Relaxed structures: TiP2S6

In TiP2S6, every P atom was replaced by N, As or Bi. Each began in the structure of TiP2S6, and the atoms and the lattice relaxed within its symmetry.

TiP2S6 (Fdd2), relaxed in PBE (GPAW):
{"group": "Fdd2", "cell": {"a": 8.221, "b": 11.484, "c": 21.334}, "sites": [["P", "16b", 0.1063, 0.0631, 0.563], ["S", "16b", 0.0166, 0.2126, 0.3842], ["S", "16b", 0.0215, 0.2289, 0.5746], ["S", "16b", 0.0395, 0.2746, 0.7277], ["Ti", "8a", 0, 0, 0.3986]]}

TiAs2S6 (Fdd2), held on the lattice of TiP2S6, relaxed in PBE (GPAW):
{"group": "Fdd2", "cell": {"a": 8.225, "b": 11.481, "c": 21.337}, "sites": [["As", "16b", 0.121, 0.0626, 0.562], ["S", "16b", 0.0212, 0.2659, 0.722], ["S", "16b", 0.029, 0.2393, 0.5734], ["S", "16b", 0.0292, 0.2124, 0.3916], ["Ti", "8a", 0, 0, 0.3995]]}
